Computed properties of CsHF2 (P63/mmc)

CsHF2 was modelled from TlHF2 (P63/mmc) by replacing Tl by Cs.

Our DFT code relaxed the cell in HSE06, with our DFT code's soft PAW datasets, plane waves to 420 eV, Gaussian smearing of 0.02 eV. That geometry also served for TASK (VASP). A copy was also relaxed with r2SCAN (our DFT code) and the machine-learned potential SevenNet-0.

Computing times, on virtual CPUs of a shared AMD EPYC server
Method | k-points | One run
HSE06 (our DFT code) | 7×7×3 | 36 s on 2 CPUs
r2SCAN (our DFT code) | 7×7×3 | 21 s on 1 CPU
TASK (VASP) | 7×7×3 | not given
Hartree-Fock (our DFT code) | 4×4×2 | 55 s on 1 CPU
HSE06+BSE (VASP) | 6×6×2 | not given
SevenNet-0 | n/a | under 1 s on 1 CPU
One run is the wall time to compute the 8-atom cell from scratch, at fixed geometry with those k-points, plus any analysis of its bands, orbitals and charges, which differs between methods. Semilocal runs correct the energies, forces and stresses of Hartree-Fock (our DFT code) for a coarse k-mesh, and a single run's time leaves them out. The time of a method with +BSE in its name includes its semilocal bands and screening, but not the run whose gap it borrows.

TASK is a meta-GGA for band gaps, whose exchange depends strongly on the kinetic energy density, with LDA correlation.

Property | Method and value
Band gap (eV) | HSE06 gives 8.04, r2SCAN gives 6.88, TASK gives 9.62
Formation energy (eV/atom) | HSE06 gives −2.342, r2SCAN gives −2.391, SevenNet-0 gives −2.285
Volume per atom (Å³) | HSE06 gives 23.86, r2SCAN gives 23.39, SevenNet-0 gives 24.26
Bulk modulus (GPa) | HSE06 gives 16, SevenNet-0 gives 16
Harmonic-mean electron mass (m_e) | HSE06 gives 0.576, r2SCAN gives 0.580, TASK gives 0.623
Shear modulus (GPa) | HSE06 gives 3, SevenNet-0 gives 2
Highest TO phonon at Γ (cm⁻¹) | SevenNet-0 gives 1958

In HSE06 the gap is indirect. Hartree-Fock typically makes a semiconductor's gap 5.9 eV too wide. Hartree-Fock in our DFT code disagrees on the band gap, giving 15.92 eV. mBJ in the program VASP has no result, as it failed a test of convergence. Excitons were added by the Bethe-Salpeter equation (HSE06+BSE, in VASP), on r2SCAN bands moved rigidly to the gap of HSE06. In tests, such excitons' binding energies lay 10 to 90% above those of published calculations. The ions are held still. In a polar crystal their screening weakens the real binding, at times severalfold if it is well under 1 eV. The equation's k-mesh and limited bands can put its refractive index 5% off, or 10% near the absorption edge. HSE06's gap is often 1 to 3 eV too narrow in a wide-gap crystal, and about 1 eV in a thin film, which puts the excitons too low by as much, and an index up to 15% too high. In HSE06+BSE, the lowest direct exciton's binding energy is 2.15 eV, the lowest bright exciton's energy is 6.24 eV and the mean refractive index at 589 nm is 1.41. The binding energy counts from the smallest direct gap, and that exciton is dark or weak.

At 0 K, PBEsol in our DFT code finds no imaginary vibration at the zone centre, though r2SCAN finds almost no stiffness against one strain.

The crystal is hexagonal, P63/mmc (No. 194), with a = 4.648 Å, c = 10.202 Å. Its sites are H 2c (1/3, 2/3, 1/4); F 4f (1/3, 2/3, 0.1390); Cs 2a (0, 0, 0). Cs has 6 F at 3.03 Å.